Zn2SiTe4 (I-42m)

This crystal was modelled from Mg2SiTe4 (I-42m) by replacing Mg by Ca, then replacing Ca by Zn.

Method
Our DFT code relaxed the cell in r2SCAN, with our DFT code's soft PAW datasets, plane waves to 500 eV, Gaussian smearing of 0.02 eV. That geometry also served for the hybrid HSE06 (VASP) and BLYP+U (VASP; U = 7.5 eV on Zn d). A copy was also relaxed with PBEsol (our DFT code).

Computing times, on virtual CPUs of a shared AMD EPYC server
Method | k-points | One run
r2SCAN (our DFT code) | 4×4×4 | 36 s on 1 CPU
PBEsol (our DFT code) | 4×4×4 | 20 s on 1 CPU
BLYP+U (VASP) | 4×4×4 | not given
LAK (VASP) | 4×4×4 | not given
HSE06 (VASP) | 3×3×3 | not given
One run is the wall time to compute the 7-atom cell from scratch, at fixed geometry with those k-points, plus any analysis of its bands, orbitals and charges, which differs between methods.

The cell's proportions changed by 48% as it relaxed. Spin-orbit coupling is left out of the properties listed below, though the crystal holds Te.

Structure
The crystal is tetragonal (I-42m). Its primitive cell in extended XYZ format, in Å:
7
Lattice="-3.0751 3.0751 5.6485 3.0751 -3.0751 5.6485 3.0751 3.0751 -5.6485" pbc="T T T"
Zn 3.075 0 2.824
Zn 0 3.075 2.824
Si 0 0 0
Te -1.54 1.54 6.951
Te 1.54 1.54 4.346
Te 1.54 -1.54 6.951
Te 1.535 1.535 -1.302

Zn has 4 Te at 2.65 Å; Si has 4 Te at 2.53 Å.

Properties
Band gap (eV): r2SCAN gives 1.65, HSE06 gives 2.05, PBEsol gives 1.16, BLYP+U gives 1.39
Formation energy (eV/atom): r2SCAN gives −0.352, PBEsol gives −0.225
Volume per atom (Å³): r2SCAN gives 30.52, PBEsol gives 29.31
Mean static permittivity: r2SCAN gives 10.4, PBEsol gives 11.9
Bulk modulus (GPa): PBEsol gives 33
Harmonic-mean electron mass (m_e): r2SCAN gives 0.581, PBEsol gives 0.529
Harmonic-mean hole mass (m_e): PBEsol gives 0.26

In r2SCAN the gap is indirect; the valence edge is mainly Te p; the conduction edge is mainly Te p and Si s.

Stability
At 0 K, r2SCAN finds no imaginary vibration at the zone centre.